Computed properties of Mn2GaB6 (R-3m)

This crystal was modelled from AlB2 (P6/mmm) by replacing 33.3% of the Al by Ga in an ordered pattern, then replacing Al by Mn.

Structure relaxed by r2SCAN in our DFT code. Relaxed separately: the hybrid HSE06 (our DFT code) and PBEsol (our DFT code).

Computing times, on virtual CPUs of a shared AMD EPYC server
Method | k-points | One run
r2SCAN (our DFT code) | 8×8×8 | 54 s on 1 CPU
PBEsol (our DFT code) | 8×8×8 | 30 s on 1 CPU
r2SCAN+rVV10 (our DFT code) | 8×8×8 | 29 s on 1 CPU
HSE06 (our DFT code) | 8×8×8 | 44 s on 8 CPUs
RPA@PBEsol (VASP) | n/a | not given
PBEsol+DMFT (w2dynamics) | 12×12×12 | not given
One run is the wall time to compute the 9-atom cell from scratch, at fixed geometry with those k-points, plus any analysis of its bands, orbitals and charges, which differs between methods. The RPA's time for a cell covers about twenty starts of its program, on the primitive cell and several k-meshes, which count as one run. DMFT's k-points and times are for primitive cells, which can have fewer atoms, and one run covers its bands and all the iterations of its loop.

r2SCAN tends to overstate a metal's moments. The formation energy's elemental references include antiferromagnetic fcc Mn. HSE06 tends to make a metal's bands too wide and its moments too large, so a GGA is often nearer to measurement. Bulk Mn2GaB6 was computed with parallel spins. At its relaxed geometry under PBEsol, the lower of two antiparallel starts ends about 85 meV per magnetic atom higher, and no other order was tried. That test may not hold for r2SCAN, which finds much larger moments.

The crystal is trigonal (R-3m). Its primitive cell in JSON:
{"lattice_angstrom": [[-3.0094, 0.0, -3.3562], [1.5047, 2.6062, -3.3562], [1.5047, -2.6062, -3.3562]], "species": ["B", "B", "B", "B", "B", "B", "Ga", "Mn", "Mn"], "fractional": [[0.8327, 0.1673, 0.5], [0.1673, 0.5, 0.8327], [0.5, 0.8327, 0.1673], [0.5, 0.1673, 0.8327], [0.8327, 0.5, 0.1673], [0.1673, 0.8327, 0.5], [0.0, 0.0, 0.0], [0.3343, 0.3343, 0.3343], [0.6657, 0.6657, 0.6657]]}

At 0 K, r2SCAN finds no imaginary vibration at the zone centre. The RPA's numerical error is about 5 meV per atom in a crystal with a clear gap and 15 in one without (40 in a magnetic metal), or at times three times that, so it doesn't resolve smaller differences. Its formation energies count from magnetic elements whose own energies can be 0.1 to 0.2 eV per atom off. In RPA@PBEsol (VASP), at the r2SCAN geometry and so with some strain energy, this crystal's formation energy from the elements is 0.046 eV/atom.

Method | Formation energy (eV/atom) | Spin moment per atom (μB) | Volume per atom (Å³) | Bulk modulus (GPa)
r2SCAN | 0.020 | 0.79 | 8.77 | n/a
HSE06 | 0.052 | 0.92 | 9.10 | 169
PBEsol | 0.033 | 0.54 | 8.08 | 208

It has no band gap in r2SCAN, and the states at the Fermi level are mainly Mn d and B p. It has none in HSE06 either. Dynamical mean-field theory (PBEsol+DMFT in w2dynamics; U = 6 eV and J = 0.76 eV on Mn d) describes the paramagnet at 600 K. Such results depend on U and J. The paramagnet is a bad metal, in which d electrons of Mn scatter too strongly to form quasiparticles, so it has no mass enhancement. It has unscreened d moments of up to 2.8 μB.